Relaxed structures: FePd3

In FePd3, a fraction x of the Pd atoms was replaced by Pt. Every composition used one cell of 8 atoms with 6 of these sites, and the atoms and the lattice relaxed.

FePd3 (Pm-3m), spin-polarized, relaxed in GAM (VASP):
{"group": "Pm-3m", "cell": {"a": 3.944}, "sites": [["Fe", "1a", 0, 0, 0], ["Pd", "3c", 0, 0.5, 0.5]]}

Fe2Pd5Pt (I4/mmm), spin-polarized, relaxed in LDA (our DFT code):
{"group": "I4/mmm", "cell": {"a": 5.356, "c": 7.615}, "sites": [["Fe", "4c", 0, 0.5, 0], ["Pd", "2a", 0, 0, 0], ["Pd", "8f", 0.25, 0.25, 0.25], ["Pt", "2b", 0, 0, 0.5]]}

Fe2Pd3Pt3 (Fmmm), spin-polarized, not the ground state, relaxed in LDA (our DFT code):
{"group": "Fmmm", "cell": {"a": 7.582, "b": 7.615, "c": 7.641}, "sites": [["Fe", "8d", 0.25, 0, 0.25], ["Pd", "4b", 0, 0, 0.5], ["Pd", "8e", 0.25, 0.25, 0], ["Pt", "4a", 0, 0, 0], ["Pt", "8c", 0, 0.25, 0.25]]}

Fe2Pd3Pt3 (Fmmm), spin-polarized, not the ground state, relaxed in GAM (VASP):
{"group": "Fmmm", "cell": {"a": 7.836, "b": 7.859, "c": 7.911}, "sites": [["Fe", "8d", 0.25, 0, 0.25], ["Pd", "4b", 0, 0, 0.5], ["Pd", "8e", 0.25, 0.25, 0], ["Pt", "4a", 0, 0, 0], ["Pt", "8c", 0, 0.25, 0.25]]}

Fe2Pd3Pt3 (Fmmm), spin-polarized, not the ground state, relaxed in r2SCAN (our DFT code):
{"group": "Fmmm", "cell": {"a": 7.714, "b": 7.734, "c": 7.795}, "sites": [["Fe", "8d", 0.25, 0, 0.25], ["Pd", "4b", 0, 0, 0.5], ["Pd", "8e", 0.25, 0.25, 0], ["Pt", "4a", 0, 0, 0], ["Pt", "8c", 0, 0.25, 0.25]]}

Fe2PdPt5 (I4/mmm), spin-polarized, not the ground state, relaxed in PBEsol (VASP):
{"group": "I4/mmm", "cell": {"a": 5.447, "c": 7.695}, "sites": [["Fe", "4c", 0, 0.5, 0], ["Pd", "2b", 0, 0, 0.5], ["Pt", "2a", 0, 0, 0], ["Pt", "8f", 0.25, 0.25, 0.25]]}

Fe2PdPt5 (I4/mmm), spin-polarized, not the ground state, relaxed in LDA (our DFT code):
{"group": "I4/mmm", "cell": {"a": 5.405, "c": 7.63}, "sites": [["Fe", "4c", 0, 0.5, 0], ["Pd", "2b", 0, 0, 0.5], ["Pt", "2a", 0, 0, 0], ["Pt", "8f", 0.25, 0.25, 0.25]]}

FePt3 (Pm-3m), spin-polarized, relaxed in GAM (VASP):
{"group": "Pm-3m", "cell": {"a": 3.932}, "sites": [["Fe", "1a", 0, 0, 0], ["Pt", "3c", 0, 0.5, 0.5]]}
